Computed properties of FeCdSn5 (Ama2)

This crystal was built from FeAl6 (Cmcm) by replacing 16.7% of the Al by Cd in an ordered pattern, then replacing Al by Sn.

r2SCAN: meta-GGA DFT (VASP), gave the structure
PBEsol: plane-wave DFT (VASP), relaxed for itself
PET-OMat-S: machine-learned potential, relaxed for itself

Computing times, on virtual CPUs of a shared Intel Xeon server
Method | k-points | One run
r2SCAN (VASP) | 6×6×4 | not given
r2SCAN (GPAW) | 6×6×4 | 8.7 min on 8 CPUs
PBEsol (VASP) | 6×6×4 | not given
SCAN (VASP) | 6×6×4 | not given
PET-OMat-S | n/a | under 1 s on 1 CPU
One run is the wall time to compute the 14-atom cell from scratch, at fixed geometry with those k-points, plus any analysis of its bands, orbitals and charges, which differs between methods.

An atom moved by 1.0 Å as the cell relaxed, so its bonds may not be those that it was built with. The cell's proportions changed by 87% as it relaxed. The properties listed below are for a state with no moment on Fe. The density of states is a broadened average over interpolated bands, and can be 20% or more from the value at the Fermi level itself.

data_FeCdSn5
_symmetry_space_group_name_H-M 'Ama2'
_symmetry_Int_Tables_number 40
_cell_length_a 6.686
_cell_length_b 9.547
_cell_length_c 10.519
_cell_angle_alpha 90
_cell_angle_beta 90
_cell_angle_gamma 90
loop_
_atom_site_label
_atom_site_fract_x
_atom_site_fract_y
_atom_site_fract_z
Sn1 0 0 0.1473
Sn2 0 0 0.8651
Sn3 0.5315 0.1528 0.4927
Cd1 0.25 0.2265 0.267
Sn4 0.25 0.2243 0.7296
Fe1 0.75 0.1596 0.0054

Formation energy (eV/atom): r2SCAN gives 0.258, PBEsol gives 0.048, PET-OMat-S gives 0.085
Volume per atom (Å³): r2SCAN gives 23.98, PBEsol gives 23.29, PET-OMat-S gives 24.50
Density of states within 0.4 eV of E_F (states/eV per atom): r2SCAN gives 0.52, PBEsol gives 0.59

It has no band gap in r2SCAN, and the states at the Fermi level are mainly Fe d and Sn p.

At 0 K, PET-OMat-S finds a vibration that is very soft or unstable. In r2SCAN it is unstable against its elements.